Relaxed structures: PdSnS4

The amount of Ag in PdSnS4 was varied, by putting it in place of one Pd atom in cells of 48 and 24 atoms. In each cell the atoms and the lattice relaxed.

PdSnS4 (P2/m), relaxed in r2SCAN+D3(BJ) (our DFT code):
{"group": "P2/m", "cell": {"a": 5.509, "b": 3.608, "c": 6.192, "beta": 90.85}, "sites": [["Pd", "1a", 0, 0, 0], ["S", "2m", 0.2563, 0, 0.3193], ["S", "2n", 0.2351, 0.5, 0.8547], ["Sn", "1f", 0, 0.5, 0.5]]}

PdSnS4 (P2/m), relaxed in rVV10 (our DFT code):
{"group": "P2/m", "cell": {"a": 5.348, "b": 3.697, "c": 6.347, "beta": 90.96}, "sites": [["Pd", "1a", 0, 0, 0], ["S", "2m", 0.2685, 0, 0.3194], ["S", "2n", 0.2444, 0.5, 0.8551], ["Sn", "1f", 0, 0.5, 0.5]]}

PdSnS4 (P2/m), relaxed in vdW-DF2 (VASP):
{"group": "P2/m", "cell": {"a": 5.674, "b": 3.764, "c": 6.464, "beta": 91.11}, "sites": [["Pd", "1a", 0, 0, 0], ["S", "2m", 0.2558, 0, 0.3205], ["S", "2n", 0.2357, 0.5, 0.8551], ["Sn", "1f", 0, 0.5, 0.5]]}

PdSnS4 (P2/m), relaxed in HSE06+D3(BJ) (our DFT code):
{"group": "P2/m", "cell": {"a": 5.295, "b": 3.574, "c": 6.124, "beta": 90.72}, "sites": [["Pd", "1a", 0, 0, 0], ["S", "2m", 0.2648, 0, 0.3185], ["S", "2n", 0.2412, 0.5, 0.8546], ["Sn", "1f", 0, 0.5, 0.5]]}

Ag substituting for Pd in PdSnS4 (P2/m), 12.5% Ag, relaxed in r2SCAN+D3(BJ) (our DFT code):
{"group": "C2/m", "cell": {"a": 16.4, "b": 14.474, "c": 10.831, "beta": 130.6}, "sites": [["Ag", "2a", 0, 0, 0], ["Pd", "2b", 0, 0.5, 0], ["Pd", "2c", 0, 0, 0.5], ["Pd", "2d", 0, 0.5, 0.5], ["Pd", "4g", 0, 0.2518, 0], ["Pd", "4h", 0, 0.2495, 0.5], ["S", "4i", 0.1594, 0.5, 0.0238], ["S", "4i", 0.1604, 0, 0.5338], ["S", "4i", 0.1619, 0.5, 0.5372], ["S", "4i", 0.1776, 0, 0.0271], ["S", "8j", 0.0689, 0.374, 0.6896], ["S", "8j", 0.0709, 0.1247, 0.6918], ["S", "8j", 0.0758, 0.376, 0.1922], ["S", "8j", 0.0775, 0.1282, 0.1943], ["S", "8j", 0.1574, 0.251, 0.0238], ["S", "8j", 0.161, 0.2505, 0.5356], ["Sn", "8j", 0.2488, 0.1249, 0.7536], ["Sn", "8j", 0.2491, 0.3759, 0.7584]]}

Ag substituting for Pd in PdSnS4 (P2/m), 12.5% Ag, relaxed in rVV10 (our DFT code):
{"group": "C2/m", "cell": {"a": 16.393, "b": 14.849, "c": 10.544, "beta": 128.86}, "sites": [["Ag", "2a", 0, 0, 0], ["Pd", "2b", 0, 0.5, 0], ["Pd", "2c", 0, 0, 0.5], ["Pd", "2d", 0, 0.5, 0.5], ["Pd", "4g", 0, 0.2524, 0], ["Pd", "4h", 0, 0.2495, 0.5], ["S", "4i", 0.1604, 0, 0.5273], ["S", "4i", 0.1621, 0.5, 0.5313], ["S", "4i", 0.1629, 0.5, 0.0194], ["S", "4i", 0.1767, 0, 0.0211], ["S", "8j", 0.069, 0.3741, 0.6937], ["S", "8j", 0.0703, 0.1249, 0.6952], ["S", "8j", 0.075, 0.3768, 0.1956], ["S", "8j", 0.0772, 0.1303, 0.1997], ["S", "8j", 0.1585, 0.2512, 0.0196], ["S", "8j", 0.1606, 0.2503, 0.5287], ["Sn", "8j", 0.2485, 0.1249, 0.752], ["Sn", "8j", 0.2496, 0.3752, 0.7567]]}

Ag substituting for Pd in PdSnS4 (P2/m), 12.5% Ag, relaxed in vdW-DF2 (VASP):
{"group": "C2/m", "cell": {"a": 16.922, "b": 15.12, "c": 11.153, "beta": 129.78}, "sites": [["Ag", "2a", 0, 0, 0], ["Pd", "2b", 0, 0.5, 0], ["Pd", "2c", 0, 0, 0.5], ["Pd", "2d", 0, 0.5, 0.5], ["Pd", "4g", 0, 0.2525, 0], ["Pd", "4h", 0, 0.2494, 0.5], ["S", "4i", 0.1614, 0, 0.5344], ["S", "4i", 0.1627, 0.5, 0.0262], ["S", "4i", 0.1628, 0.5, 0.5377], ["S", "4i", 0.1772, 0, 0.0293], ["S", "8j", 0.0687, 0.3739, 0.6891], ["S", "8j", 0.0702, 0.1248, 0.691], ["S", "8j", 0.0748, 0.3766, 0.1916], ["S", "8j", 0.0774, 0.131, 0.1959], ["S", "8j", 0.1593, 0.2512, 0.0262], ["S", "8j", 0.1614, 0.2501, 0.5353], ["Sn", "8j", 0.2486, 0.1249, 0.7522], ["Sn", "8j", 0.2494, 0.3753, 0.7564]]}

Ag substituting for Pd in PdSnS4 (P2/m), 12.5% Ag, relaxed in HSE06+D3(BJ) (our DFT code):
{"group": "C2/m", "cell": {"a": 16.064, "b": 14.326, "c": 10.434, "beta": 129.86}, "sites": [["Ag", "2a", 0, 0, 0], ["Pd", "2b", 0, 0.5, 0], ["Pd", "2c", 0, 0, 0.5], ["Pd", "2d", 0, 0.5, 0.5], ["Pd", "4g", 0, 0.2517, 0], ["Pd", "4h", 0, 0.2494, 0.5], ["S", "4i", 0.1602, 0.5, 0.0165], ["S", "4i", 0.1606, 0, 0.5315], ["S", "4i", 0.1623, 0.5, 0.5356], ["S", "4i", 0.1826, 0, 0.0204], ["S", "8j", 0.0673, 0.3739, 0.6919], ["S", "8j", 0.07, 0.1247, 0.6946], ["S", "8j", 0.0767, 0.3764, 0.1945], ["S", "8j", 0.078, 0.1267, 0.1954], ["S", "8j", 0.1564, 0.251, 0.0177], ["S", "8j", 0.1611, 0.2506, 0.5334], ["Sn", "8j", 0.2483, 0.3759, 0.7609], ["Sn", "8j", 0.2484, 0.125, 0.755]]}

Ag substituting for Pd in PdSnS4 (P2/m), 25% Ag, relaxed in r2SCAN+D3(BJ) (our DFT code):
{"group": "C2/m", "cell": {"a": 10.706, "b": 14.563, "c": 8.077, "beta": 129.05}, "sites": [["Ag", "2a", 0, 0, 0], ["Pd", "2b", 0, 0.5, 0], ["Pd", "4g", 0, 0.2488, 0], ["S", "4i", 0.0162, 0, 0.3847], ["S", "4i", 0.0437, 0.5, 0.3308], ["S", "8j", 0.0294, 0.251, 0.3224], ["S", "8j", 0.1871, 0.3729, 0.1313], ["S", "8j", 0.1951, 0.1269, 0.1591], ["Sn", "8j", 0.2466, 0.1277, 0.5078]]}

Ag substituting for Pd in PdSnS4 (P2/m), 25% Ag, relaxed in rVV10 (our DFT code):
{"group": "C2/m", "cell": {"a": 10.552, "b": 14.923, "c": 8.172, "beta": 128.22}, "sites": [["Ag", "2a", 0, 0, 0], ["Pd", "2b", 0, 0.5, 0], ["Pd", "4g", 0, 0.2488, 0], ["S", "4i", 0.0136, 0, 0.382], ["S", "4i", 0.035, 0.5, 0.3263], ["S", "8j", 0.0239, 0.25, 0.3202], ["S", "8j", 0.1909, 0.373, 0.1332], ["S", "8j", 0.1989, 0.1267, 0.1574], ["Sn", "8j", 0.2499, 0.1277, 0.5079]]}

Ag substituting for Pd in PdSnS4 (P2/m), 25% Ag, relaxed in vdW-DF2 (VASP):
{"group": "C2/m", "cell": {"a": 11.076, "b": 15.229, "c": 8.398, "beta": 128.72}, "sites": [["Ag", "2a", 0, 0, 0], ["Pd", "2b", 0, 0.5, 0], ["Pd", "4g", 0, 0.2489, 0], ["S", "4i", 0.0145, 0, 0.3863], ["S", "4i", 0.0439, 0.5, 0.3301], ["S", "8j", 0.0302, 0.2511, 0.3228], ["S", "8j", 0.1868, 0.3727, 0.1308], ["S", "8j", 0.1953, 0.1273, 0.1586], ["Sn", "8j", 0.248, 0.1281, 0.5082]]}

Ag substituting for Pd in PdSnS4 (P2/m), 25% Ag, relaxed in HSE06+D3(BJ) (our DFT code):
{"group": "C2/m", "cell": {"a": 10.345, "b": 14.437, "c": 7.938, "beta": 128.68}, "sites": [["Ag", "2a", 0, 0, 0], ["Pd", "2b", 0, 0.5, 0], ["Pd", "4g", 0, 0.2492, 0], ["S", "4i", 0.0154, 0, 0.3826], ["S", "4i", 0.0363, 0.5, 0.3273], ["S", "8j", 0.0245, 0.2501, 0.3198], ["S", "8j", 0.1903, 0.3735, 0.1341], ["S", "8j", 0.1996, 0.1282, 0.1588], ["Sn", "8j", 0.2488, 0.1277, 0.5068]]}
